Computed properties of C26H17I2NO4 (P-1)

C26H17I2NO4 was derived from C26H17F2NO4 (P-1) by replacing F by I.

Method
rVV10: plane-wave DFT (our DFT code), gave the structure
HSE06+D3(BJ): hybrid DFT (VASP), at the rVV10 geometry

Computing times, on virtual CPUs of a shared AMD EPYC server
Method | k-points | One run
rVV10 (our DFT code) | 2×2×2 | 42 s on 4 CPUs
r2SCAN+D3(BJ) (VASP) | 2×2×2 | not given
r2SCAN+D3(BJ) (GPAW) | 2×2×2 | not given
DD-r2SCANH (our DFT code) | 1×1×1 | 49 s on 4 CPUs
HSE06+D3(BJ) (VASP) | 2×2×2 | not given
One run is the wall time to compute the 100-atom cell from scratch, at fixed geometry with those k-points, plus any analysis of its bands, orbitals and charges, which differs between methods. One run of DD-r2SCANH (our DFT code) leaves out the run for its permittivity. Semilocal runs correct the energies, forces and stresses of HSE06+D3(BJ) (VASP) for a coarse k-mesh, and a single run's time leaves them out.

An atom moved by 1.4 Å as the cell relaxed, so its bonds may not be those that it was built with. The cell's proportions changed by 27% as it relaxed. Spin-orbit coupling is left out of the properties listed below, though the crystal holds I. The formation energy's elemental references include diamond-cubic C and the I2 molecule. The HSE06+D3(BJ) k-mesh is coarse, which can put its gap about 0.05 eV off.

Structure
The crystal is triclinic (P-1). Its primitive cell in POSCAR format:
C26H17I2NO4
1.0
9.3598 -0.3296 0.9272
1.3825 9.8002 -0.3972
3.8087 1.6982 12.6321
H C N O I
34 52 2 8 4
Direct
0.1918 0.9852 0.6866
0.8082 0.0148 0.3134
0.9501 0.9386 0.6602
0.0499 0.0614 0.3398
0.9527 0.3551 0.8062
0.0473 0.6449 0.1938
0.1807 0.183 0.7773
0.8193 0.817 0.2227
0.8287 0.1431 0.5894
0.1713 0.8569 0.4106
0.8299 0.3694 0.6669
0.1701 0.6306 0.3331
0.6848 0.4284 0.2712
0.3152 0.5716 0.7288
0.5578 0.5019 0.1373
0.4422 0.4981 0.8627
0.2825 0.4624 0.1866
0.7175 0.5376 0.8134
0.7971 0.8198 0.8499
0.2029 0.1802 0.1501
0.6266 0.7243 0.0297
0.3734 0.2757 0.9703
0.4686 0.7503 0.2243
0.5314 0.2497 0.7757
0.4629 0.969 0.3016
0.5371 0.031 0.6984
0.6212 0.1555 0.1887
0.3788 0.8445 0.8113
0.0574 0.3976 0.059
0.9426 0.6024 0.941
0.9413 0.3499 0.198
0.0587 0.6501 0.802
0.8651 0.4699 0.1144
0.1349 0.5301 0.8856
0.124 0.0722 0.6636
0.876 0.9278 0.3364
0.9533 0.0325 0.6943
0.0467 0.9675 0.3057
0.8752 0.023 0.8176
0.1248 0.977 0.1824
0.8739 0.1472 0.8615
0.1261 0.8528 0.1385
0.9539 0.2585 0.7744
0.0461 0.7415 0.2256
0.1244 0.2009 0.7175
0.8756 0.7991 0.2825
0.8751 0.1548 0.651
0.1249 0.8452 0.349
0.877 0.2716 0.6911
0.123 0.7284 0.3089
0.2127 0.3032 0.6255
0.7873 0.6968 0.3745
0.2007 0.1124 0.5415
0.7993 0.8876 0.4585
0.3285 0.3157 0.4216
0.6715 0.6843 0.5784
0.4852 0.3372 0.3904
0.5148 0.6628 0.6096
0.5663 0.4073 0.2903
0.4337 0.5927 0.7097
0.4934 0.4508 0.2168
0.5066 0.5492 0.7832
0.3391 0.4274 0.2441
0.6609 0.5726 0.7559
0.2566 0.3632 0.3469
0.7434 0.6368 0.6531
0.7993 0.914 0.8837
0.2007 0.086 0.1163
0.7156 0.9251 0.9967
0.2844 0.0749 0.0033
0.6265 0.8178 0.0653
0.3735 0.1822 0.9347
0.5383 0.8326 0.1733
0.4617 0.1674 0.8267
0.5362 0.9558 0.2174
0.4638 0.0442 0.7826
0.6246 0.0609 0.1538
0.3754 0.9391 0.8462
0.7164 0.0491 0.0425
0.2836 0.9509 0.9575
0.8013 0.1591 0.9718
0.1987 0.8409 0.0282
0.8174 0.2883 0.0129
0.1826 0.7117 0.9871
0.9405 0.3788 0.1162
0.0595 0.6212 0.8838
0.2467 0.2472 0.526
0.7533 0.7528 0.474
0.2224 0.044 0.4665
0.7776 0.956 0.5335
0.2473 0.4158 0.6329
0.7527 0.5842 0.3671
0.7819 0.4035 0.9801
0.2181 0.5965 0.0199
0.8874 0.2624 0.0864
0.1126 0.7376 0.9136
0.0174 0.3509 0.3885
0.9826 0.6491 0.6115
0.6091 0.2479 0.4888
0.3909 0.7521 0.5112

Properties
Method | Band gap (eV) | Formation energy (eV/atom) | Volume per atom (Å³) | Bulk modulus (GPa)
rVV10 | 2.82 | −0.192 | 11.39 | 11
HSE06+D3(BJ) | 3.89 | n/a | n/a | n/a

In rVV10 the gap is nearly direct; the valence edge is mainly C p; the conduction edge is mainly C p and I p. The hybrid DD-r2SCANH in our DFT code disagrees on the band gap, giving 5.21 eV. Local-orbital LDA in the program CP2K has no result, as its relaxation didn't settle in 14 steps. Local-orbital PBEsol+D3 in the program SIESTA has no result, as its relaxation didn't settle in 14 steps.

Stability
At 0 K, rVV10 finds no imaginary vibration at the zone centre.